Relaxed structures: NbPt2Pd6

Films of NbPt2Pd6 with (001) faces were cut to different thicknesses. Each has the bulk's composition, and bare surfaces. Indices refer to the conventional cell of the ordered crystal (C2/m). The in-plane lattice was held at the bulk's, and all atoms relaxed.

NbPt2Pd6 (C2/m), relaxed in PBEsol:
{"group": "C2/m", "cell": {"a": 11.653, "b": 3.89, "c": 6.197, "beta": 108.11}, "sites": [["Nb", "2a", 0, 0, 0], ["Pd", "4i", 0.1113, 0, 0.6709], ["Pd", "4i", 0.1642, 0.5, 0.0021], ["Pd", "4i", 0.2218, 0, 0.3312], ["Pt", "4i", 0.0535, 0.5, 0.3272]]}

NbPt2Pd6 (C2/m), relaxed in r2SCAN+D3(BJ):
{"group": "C2/m", "cell": {"a": 11.688, "b": 3.892, "c": 6.207, "beta": 108.09}, "sites": [["Nb", "2a", 0, 0, 0], ["Pd", "4i", 0.1113, 0, 0.6711], ["Pd", "4i", 0.1643, 0.5, 0.0022], ["Pd", "4i", 0.2218, 0, 0.3311], ["Pt", "4i", 0.0535, 0.5, 0.3268]]}

The (001) surface of NbPt2Pd6 (C2/m), 5.9 Å film, relaxed in r2SCAN:
9
Lattice="3.9116 0 0 -1.9558 5.8786 0 0 0 16.9022" pbc="T T F"
Pd 0 0.026 6.531
Pd 0 3.86 6.531
Pt 1.956 1.943 6.58
Nb 0 1.943 8.451
Pd 1.956 3.909 8.451
Pd 0 5.855 8.451
Pt 1.956 1.943 10.322
Pd 0 0.026 10.371
Pd 0 3.86 10.371

The (001) surface of NbPt2Pd6 (C2/m), 5.9 Å film, relaxed in PBEsol:
9
Lattice="3.8898 0 0 -1.9449 5.8264 0 0 0 16.9022" pbc="T T F"
Pd 0 0.02 6.549
Pd 0 3.832 6.549
Pt 1.945 1.926 6.588
Nb 0 1.926 8.451
Pd 1.945 3.874 8.451
Pd 0 5.804 8.451
Pt 1.945 1.926 10.314
Pd 0 0.02 10.353
Pd 0 3.832 10.353

The (001) surface of NbPt2Pd6 (C2/m), 5.9 Å film, relaxed in r2SCAN+D3(BJ):
9
Lattice="3.8919 0 0 -1.9459 5.8441 0 0 0 16.9022" pbc="T T F"
Pd 0 0.019 6.521
Pd 0 3.844 6.521
Pt 1.946 1.932 6.573
Nb 0 1.932 8.451
Pd 1.946 3.885 8.451
Pd 0 5.822 8.451
Pt 1.946 1.932 10.329
Pd 0 0.019 10.381
Pd 0 3.844 10.381

The (001) surface of NbPt2Pd6 (C2/m), 11.8 Å film, relaxed in r2SCAN:
18
Lattice="3.9116 0 0 -1.9558 5.8786 0 0 0 22.7928" pbc="T T F"
Pd 0 0.022 6.51
Pd 0 3.891 6.509
Pt 1.956 1.954 6.553
Pd 1.956 0.01 8.446
Nb 0 1.961 8.392
Pd 1.956 3.91 8.428
Pt 1.956 1.949 10.361
Pd 0 3.885 10.385
Pd 1.956 5.866 10.402
Pd 0 1.945 12.408
Pt 1.956 3.88 12.432
Pd 0 5.841 12.391
Pd 1.956 5.819 14.347
Pd 1.956 1.919 14.364
Nb 0 3.868 14.401
Pt 1.956 3.875 16.24
Pd 0 1.938 16.283
Pd 0 5.807 16.283

The (001) surface of NbPt2Pd6 (C2/m), 11.8 Å film, relaxed in PBEsol:
18
Lattice="3.8898 0 0 -1.9449 5.8264 0 0 0 22.7928" pbc="T T F"
Pd 0 0.013 6.549
Pd 0 3.857 6.549
Pt 1.945 1.932 6.583
Nb 0 1.938 8.414
Pd 1.945 3.869 8.45
Pd 1.945 0.005 8.467
Pt 1.945 1.931 10.376
Pd 0 3.851 10.394
Pd 1.945 5.811 10.41
Pd 0 1.926 12.399
Pt 1.945 3.846 12.417
Pd 0 5.793 12.383
Pd 1.945 1.908 14.343
Pd 1.945 5.772 14.326
Nb 0 3.839 14.379
Pd 0 1.921 16.244
Pt 1.945 3.846 16.21
Pd 0 5.765 16.244

The (001) surface of NbPt2Pd6 (C2/m), 11.8 Å film, relaxed in r2SCAN+D3(BJ):
18
Lattice="3.8919 0 0 -1.9459 5.8441 0 0 0 22.7928" pbc="T T F"
Pd 0 0.017 6.513
Pd 0 3.871 6.513
Pt 1.946 1.941 6.556
Nb 0 1.948 8.401
Pd 1.946 3.886 8.437
Pd 1.946 0.008 8.454
Pt 1.946 1.938 10.367
Pd 0 3.864 10.39
Pd 1.946 5.83 10.407
Pd 0 1.931 12.403
Pt 1.946 3.857 12.425
Pd 0 5.809 12.386
Pd 1.946 5.787 14.338
Pd 1.946 1.909 14.356
Nb 0 3.847 14.392
Pt 1.946 3.854 16.237
Pd 0 1.924 16.28
Pd 0 5.778 16.28

The (001) surface of NbPt2Pd6 (C2/m), 17.7 Å film, relaxed in r2SCAN:
27
Lattice="3.9116 0 0 -1.9558 5.8786 0 0 0 28.6833" pbc="T T F"
Pd 0 0.02 6.485
Pt 1.956 1.955 6.532
Pd 0 3.893 6.491
Pd 1.956 0.012 8.423
Nb 0 1.959 8.368
Pd 1.956 3.911 8.41
Pt 1.956 1.952 10.341
Pd 0 3.887 10.367
Pd 1.956 5.873 10.382
Pd 0 1.941 12.396
Pt 1.956 3.881 12.406
Pd 0 5.851 12.379
Nb 0 3.886 14.342
Pd 1.956 5.81 14.327
Pd 1.956 1.963 14.357
Pd 0 1.922 16.305
Pt 1.956 3.891 16.277
Pd 0 5.831 16.288
Pd 1.956 1.9 18.301
Pd 0 3.885 18.316
Pt 1.956 5.82 18.342
Pd 0 1.882 20.26
Pd 1.956 3.861 20.273
Nb 0 5.813 20.316
Pd 1.956 1.874 22.198
Pd 0 3.88 22.193
Pt 1.956 5.817 22.152

The (001) surface of NbPt2Pd6 (C2/m), 17.7 Å film, relaxed in PBEsol:
27
Lattice="3.8898 0 0 -1.9449 5.8264 0 0 0 28.6833" pbc="T T F"
Pd 0 0.009 6.547
Pt 1.945 1.931 6.584
Pd 0 3.855 6.552
Nb 0 1.934 8.412
Pd 1.945 0.004 8.466
Pd 1.945 3.868 8.454
Pt 1.945 1.931 10.379
Pd 0 3.85 10.398
Pd 1.945 5.813 10.412
Pd 0 1.92 12.407
Pt 1.945 3.844 12.415
Pd 0 5.798 12.391
Nb 0 3.852 14.342
Pd 1.945 5.76 14.327
Pd 1.945 1.943 14.356
Pd 0 1.905 16.292
Pt 1.945 3.859 16.268
Pd 0 5.783 16.276
Pd 1.945 1.89 18.272
Pd 0 3.853 18.286
Pt 1.945 5.772 18.305
Pd 0 1.873 20.217
Pd 1.945 3.835 20.229
Nb 0 5.769 20.271
Pd 1.945 1.868 22.137
Pd 0 3.848 22.131
Pt 1.945 5.773 22.1

The (001) surface of NbPt2Pd6 (C2/m), 17.7 Å film, relaxed in r2SCAN+D3(BJ):
27
Lattice="3.8919 0 0 -1.9459 5.8441 0 0 0 28.6833" pbc="T T F"
Pd 0 0.015 6.504
Pd 0 3.873 6.51
Pt 1.946 1.943 6.55
Pd 1.946 0.01 8.447
Nb 0 1.947 8.392
Pd 1.946 3.888 8.435
Pt 1.946 1.94 10.362
Pd 0 3.866 10.387
Pd 1.946 5.836 10.401
Pd 0 1.928 12.404
Pt 1.946 3.858 12.412
Pd 0 5.818 12.387
Nb 0 3.863 14.342
Pd 1.946 5.779 14.327
Pd 1.946 1.948 14.357
Pd 0 1.909 16.296
Pt 1.946 3.868 16.271
Pd 0 5.799 16.28
Pd 1.946 1.891 18.282
Pd 0 3.861 18.297
Pt 1.946 5.787 18.321
Pd 0 1.873 20.236
Pd 1.946 3.839 20.249
Nb 0 5.78 20.291
Pt 1.946 5.784 22.133
Pd 1.946 1.868 22.179
Pd 0 3.854 22.174
